Hf2PtSe4TeS (Cm)

This crystal was modelled from Hf2PtSe4Te2 (Cm; itself made from HfSe2 by substitution) by replacing 50% of the Te by S in an ordered pattern.

The geometry is from HSE06+D3 (VASP, 450 eV cutoff) under symmetry constraints. Values from r2SCAN+D3(BJ) (VASP) and the machine-learned potential PET-OMat-S+D3(BJ) follow a separate relaxation.

Computing times, on virtual CPUs of a shared Intel Xeon server
Method | k-points | One run
HSE06+D3 (VASP) | 4×3×4 | 10 min on 16 CPUs
r2SCAN+D3(BJ) (VASP) | 7×4×7 | 4.5 min on 2 CPUs
r2SCAN+rVV10 (VASP) | 7×4×7 | 3.2 min on 4 CPUs
B3LYP (VASP) | 4×2×4 | 3.1 min on 16 CPUs
PET-OMat-S+D3(BJ) | n/a | under 1 s on 1 CPU
One run is the wall time to compute the 9-atom cell from scratch, at fixed geometry with those k-points, plus any analysis of its bands, orbitals and charges, which differs between methods. Semilocal runs correct the energies, forces and stresses of HSE06+D3 (VASP) for a coarse k-mesh, and a single run's time leaves them out.

Spin-orbit coupling is left out of the properties listed below, though the crystal holds Pt and Te. The formation energy's elemental references include the S8 molecule. HSE06+D3 (VASP): In tests on layered crystals, this functional mostly had a layer's own lattice within 1%, but put the layers 2 to 3% too far apart. The HSE06+D3 k-mesh is coarse, which can put its gap about 0.05 eV off.

data_Hf2PtSe4TeS
_symmetry_space_group_name_H-M 'Cm'
_symmetry_Int_Tables_number 8
_cell_length_a 18.779
_cell_length_b 3.746
_cell_length_c 6.225
_cell_angle_alpha 90
_cell_angle_beta 90.95
_cell_angle_gamma 90
loop_
_atom_site_label
_atom_site_fract_x
_atom_site_fract_y
_atom_site_fract_z
Se1 0.4454 0 0.7498
Se2 0.8931 0 0.2725
Se3 0.2202 0 0.261
Se4 0.5468 0 0.2031
S1 0.7835 0 0.7896
Te1 0.1024 0 0.7173
Hf1 0.3424 0 0.0167
Hf2 0.6736 0 0.0027
Pt1 0.9926 0 0.9872

Method | Band gap (eV) | Formation energy (eV/atom) | Volume per atom (Å³) | Bulk modulus (GPa)
HSE06+D3 | 0.86 | n/a | 24.32 | n/a
r2SCAN+D3(BJ) | 0.52 | −1.129 | 24.15 | n/a
PET-OMat-S+D3(BJ) | n/a | −0.977 | 23.17 | 36

In HSE06+D3 the gap is nearly direct. The hybrid B3LYP in the program VASP disagrees on the band gap, giving 1.28 eV. Local-orbital LDA in the program SIESTA disagrees on the band gap, giving 0.16 eV.

At 0 K, rev-vdW-DF2 in the program VASP finds it unstable, with imaginary vibration at the zone centre (down to 41i cm⁻¹).